Relaxed structures: Sc2SnO5

The outermost plane of O on both faces of a (001) film of Sc2SnO5 was replaced by S or Se. The film has 16 atoms in its cell. They relaxed, at the in-plane lattice that an earlier step gave it.

A (001) film of Sc2SnO5, about 10 Å thick (on the ordered crystal's own axes), relaxed in PBEsol (Quantum ESPRESSO):
16
Lattice="5.561 -0.0008 0 -1.384 3.6719 0 0 0 22.1415" pbc="T T F"
O 1.744 0.657 6.841
Sc 0.538 2.3 6.857
O 4.374 1.649 6.987
Sn 3.097 1.167 8.407
O 1.733 2.75 8.529
O 4.44 1.674 9.846
O 1.958 0.738 10.222
Sc 0.667 2.348 10.482
Sc 3.51 1.323 11.66
O 2.22 2.933 11.92
O -0.263 1.997 12.296
O 2.444 0.921 13.612
Sn 1.08 2.504 13.735
O -0.197 2.022 15.155
Sc 3.639 1.371 15.285
O 2.433 3.014 15.3

A (001) film of Sc2SnO5, about 10 Å thick (on the ordered crystal's own axes), with S for the outermost O, relaxed in PBEsol (Quantum ESPRESSO):
16
Lattice="5.561 -0.0008 0 -1.384 3.6719 0 0 0 21.4595" pbc="T T F"
S 1.292 0.487 4.756
Sc 1.504 2.664 5.744
S 4.079 1.538 6.084
O 1.565 2.687 8.001
Sn 3.094 1.166 8.162
O 4.408 1.662 9.575
O 1.955 0.737 9.894
Sc 0.649 2.341 10.025
Sc 3.528 1.33 11.435
O 2.222 2.934 11.565
O -0.231 2.01 11.884
Sn 1.084 2.505 13.297
O 2.612 0.984 13.458
S 0.098 2.134 15.376
Sc 2.673 1.007 15.716
S 2.885 3.184 16.703

A (001) film of Sc2SnO5, about 10 Å thick (on the ordered crystal's own axes), with Se for the outermost O, relaxed in PBEsol (Quantum ESPRESSO):
16
Lattice="5.561 -0.0008 0 -1.384 3.6719 0 0 0 21.4595" pbc="T T F"
Se 3.816 1.438 4.576
Se 1.582 0.596 4.835
Sc 0.073 2.124 6.353
O 1.194 2.547 7.916
Sn 3.068 1.156 8.049
O 4.421 1.666 9.546
O 1.974 0.744 9.861
Sc 0.641 2.338 10.098
Sc 3.536 1.333 11.362
O 2.203 2.927 11.598
O -0.244 2.005 11.913
Sn 1.109 2.515 13.411
O 2.983 1.124 13.544
Sc 4.104 1.547 15.106
Se 2.595 3.075 16.624
Se 0.362 2.233 16.884
